Relaxed structures: Cd5Zn3S6Te2

One point defect at a time was put into Cd5Zn3S6Te2: S vacancy (site 5 of 6); Te vacancy (site 1 of 2). The perfect cell has 48 atoms. Its lattice was held, and the atoms relaxed.

Cd5Zn3S6Te2 (R3m), relaxed in r2SCAN:
{"group": "R3m", "cell": {"a": 4.125, "c": 82.376}, "sites": [["Cd", "3a", 0, 0, 0.1256], ["Cd", "3a", 0, 0, 0.3675], ["Cd", "3a", 0, 0, 0.5097], ["Cd", "3a", 0, 0, 0.6234], ["Cd", "3a", 0, 0, 0.7421], ["S", "3a", 0, 0, 0.223], ["S", "3a", 0, 0, 0.3367], ["S", "3a", 0, 0, 0.5925], ["S", "3a", 0, 0, 0.7117], ["S", "3a", 0, 0, 0.8538], ["S", "3a", 0, 0, 0.9674], ["Te", "3a", 0, 0, 0.092], ["Te", "3a", 0, 0, 0.4756], ["Zn", "3a", 0, 0, 0.2513], ["Zn", "3a", 0, 0, 0.882], ["Zn", "3a", 0, 0, 0.9955]]}

Cd5Zn3S6Te2 (R3m), relaxed in PBEsol:
{"group": "R3m", "cell": {"a": 4.084, "c": 81.809}, "sites": [["Cd", "3a", 0, 0, 0.1256], ["Cd", "3a", 0, 0, 0.3674], ["Cd", "3a", 0, 0, 0.5098], ["Cd", "3a", 0, 0, 0.6233], ["Cd", "3a", 0, 0, 0.7419], ["S", "3a", 0, 0, 0.223], ["S", "3a", 0, 0, 0.3367], ["S", "3a", 0, 0, 0.5925], ["S", "3a", 0, 0, 0.7117], ["S", "3a", 0, 0, 0.8537], ["S", "3a", 0, 0, 0.9674], ["Te", "3a", 0, 0, 0.0921], ["Te", "3a", 0, 0, 0.4757], ["Zn", "3a", 0, 0, 0.2515], ["Zn", "3a", 0, 0, 0.8821], ["Zn", "3a", 0, 0, 0.9956]]}

A neutral S vacancy (site 5 of 6) in Cd5Zn3S6Te2 (R3m), 48-atom cell, spin-polarized, relaxed in r2SCAN:
47
Lattice="6.187 -3.5721 0 6.187 3.5721 0 -2.0623 1.1907 27.4585" pbc="T T T"
Zn 0.015 -0.009 0.2
Zn 4.11 -0.008 0.199
Zn 8.249 0.016 0.199
S -0.008 0.005 2.54
S 4.132 0.005 2.54
S 8.249 -0.009 2.54
Cd 2.062 -1.19 3.455
Cd 6.186 -1.19 3.476
Cd 4.124 2.382 3.476
S 2.062 -1.19 6.026
S 6.186 -1.19 6.039
S 4.124 2.382 6.039
Zn 4.123 -2.38 6.732
Zn 2.061 1.189 6.732
Zn 6.188 1.193 6.732
S 4.124 -2.381 9.079
S 2.061 1.19 9.079
S 6.187 1.192 9.079
Zn -0.001 0 9.768
Zn 4.124 0 9.763
Zn 8.249 0 9.763
S -0.001 0 12.113
S 4.125 0 12.105
S 8.249 0 12.105
Cd 2.064 -1.192 13.044
Cd 6.187 -1.188 13.045
Cd 4.122 2.38 13.045
Te 2.087 -1.205 15.884
Te 6.189 -1.165 15.886
Te 4.103 2.367 15.886
Cd 4.16 -2.402 17.289
Cd 2.03 1.17 17.29
Cd 6.189 1.229 17.29
Te 4.313 -2.49 20.099
Te 1.874 1.082 20.1
Te 6.187 1.408 20.1
Cd 4.125 0 21.185
Cd 8.249 0 21.185
Cd -0.001 0.001 22.045
S 4.126 0 23.723
S 8.25 -0.001 23.723
Cd 6.187 -1.442 24.39
Cd 1.85 -1.068 24.392
Cd 4.343 2.507 24.39
S 2.029 -1.171 26.966
S 6.187 -1.23 26.965
S 4.158 2.401 26.965

A neutral S vacancy (site 5 of 6) in Cd5Zn3S6Te2 (R3m), 48-atom cell, spin-polarized, relaxed in PBEsol:
47
Lattice="6.1265 -3.5371 0 6.1265 3.5371 0 -2.0421 1.179 27.2698" pbc="T T T"
Zn 0.006 -0.004 0.193
Zn 4.077 -0.003 0.194
Zn 8.168 0.008 0.194
S -0.009 0.005 2.521
S 4.092 0.005 2.522
S 8.168 -0.009 2.522
Cd 2.041 -1.179 3.431
Cd 6.126 -1.179 3.454
Cd 4.084 2.359 3.454
S 2.041 -1.178 5.981
S 6.125 -1.178 5.995
S 4.083 2.359 5.995
Zn 4.081 -2.356 6.669
Zn 2.04 1.177 6.669
Zn 6.127 1.182 6.669
S 4.083 -2.357 9.017
S 2.04 1.179 9.017
S 6.126 1.181 9.017
Zn -0.002 0.001 9.683
Zn 4.083 0.001 9.676
Zn 8.167 0.001 9.676
S -0.002 0.001 12.035
S 4.083 0.001 12.025
S 8.167 0 12.025
Cd 2.044 -1.18 12.932
Cd 6.125 -1.175 12.933
Cd 4.08 2.357 12.933
Te 2.068 -1.194 15.778
Te 6.129 -1.153 15.778
Te 4.063 2.343 15.778
Cd 4.118 -2.377 17.195
Cd 2.014 1.16 17.195
Cd 6.129 1.213 17.195
Te 4.327 -2.498 19.968
Te 1.802 1.039 19.967
Te 6.128 1.457 19.967
Cd 4.086 -0.001 21.011
Cd 8.17 -0.001 21.011
Cd 0.001 0 22.065
S 4.085 -0.004 23.524
S 8.173 0.002 23.524
Cd 6.132 -1.393 24.237
Cd 1.853 -1.07 24.238
Cd 4.273 2.461 24.237
S 2.012 -1.162 26.78
S 6.126 -1.213 26.78
S 4.113 2.375 26.78

A neutral Te vacancy (site 1 of 2) in Cd5Zn3S6Te2 (R3m), 48-atom cell, spin-polarized, relaxed in r2SCAN:
47
Lattice="6.187 -3.5721 0 6.187 3.5721 0 -2.0623 1.1907 27.4585" pbc="T T T"
Zn 0 0 0.349
Zn 4.125 0.002 0.349
Zn 8.248 -0.001 0.349
S -0.002 0.001 2.691
S 4.125 0.002 2.691
S 8.248 -0.001 2.691
Cd 2.062 -1.19 3.572
Cd 6.186 -1.19 3.582
Cd 4.124 2.382 3.582
S 2.061 -1.19 6.143
S 6.186 -1.19 6.154
S 4.123 2.382 6.154
Zn 4.119 -2.378 6.797
Zn 2.061 1.186 6.797
Zn 6.19 1.194 6.797
S 4.106 -2.371 9.159
S 2.061 1.171 9.159
S 6.204 1.201 9.159
Zn 8.248 -0.056 9.794
Zn -0.05 0.029 9.794
Zn 4.173 0.029 9.794
S 8.249 -0.069 12.159
S -0.061 0.035 12.159
S 4.184 0.035 12.159
Cd 2.062 -1.19 12.459
Cd 6.186 -1.19 13.228
Cd 4.124 2.382 13.228
Te 6.189 -1.192 16.011
Te 4.127 2.38 16.011
Cd 3.539 -2.043 16.91
Cd 2.065 0.509 16.908
Cd 6.779 1.529 16.908
Te 4.158 -2.401 19.75
Te 2.065 1.227 19.747
Te 6.157 1.171 19.747
Cd 0.063 -0.036 21.153
Cd 4.066 -0.035 21.155
Cd 8.25 0.068 21.155
S 0.001 -0.001 23.681
S 4.125 0 23.682
S 8.25 0 23.682
Cd 2.063 -1.191 24.597
Cd 6.187 -1.191 24.588
Cd 4.126 2.381 24.588
S 2.061 -1.19 27.156
S 6.186 -1.191 27.15
S 4.125 2.382 27.15

A neutral Te vacancy (site 1 of 2) in Cd5Zn3S6Te2 (R3m), 48-atom cell, spin-polarized, relaxed in PBEsol:
47
Lattice="6.1265 -3.5371 0 6.1265 3.5371 0 -2.0421 1.179 27.2698" pbc="T T T"
Zn 0 0 0.336
Zn 4.084 0.003 0.336
Zn 8.166 -0.001 0.336
S -0.002 0.001 2.669
S 4.084 0.002 2.668
S 8.166 -0.001 2.668
Cd 2.041 -1.178 3.55
Cd 6.124 -1.178 3.56
Cd 4.083 2.36 3.56
S 2.04 -1.178 6.098
S 6.124 -1.178 6.109
S 4.082 2.359 6.109
Zn 4.078 -2.354 6.748
Zn 2.04 1.175 6.748
Zn 6.129 1.183 6.748
S 4.065 -2.347 9.101
S 2.041 1.16 9.101
S 6.142 1.19 9.101
Zn -0.045 0.026 9.735
Zn 4.126 0.026 9.735
Zn 8.167 -0.049 9.735
S 8.168 -0.074 12.091
S -0.066 0.038 12.09
S 4.148 0.038 12.091
Cd 2.041 -1.178 12.386
Cd 6.126 -1.179 13.156
Cd 4.084 2.358 13.156
Te 6.132 -1.182 15.923
Te 4.089 2.355 15.923
Cd 3.503 -2.022 16.794
Cd 2.048 0.496 16.793
Cd 6.721 1.516 16.793
Te 4.131 -2.385 19.599
Te 2.044 1.231 19.595
Te 6.082 1.151 19.595
Cd 0.08 -0.046 21.007
Cd 4.008 -0.044 21.009
Cd 8.169 0.088 21.009
S 0.003 -0.002 23.507
S 4.083 -0.001 23.508
S 8.169 0.002 23.508
Cd 2.042 -1.179 24.427
Cd 6.127 -1.18 24.411
Cd 4.085 2.358 24.411
S 2.041 -1.178 26.961
S 6.125 -1.179 26.952
S 4.084 2.359 26.952
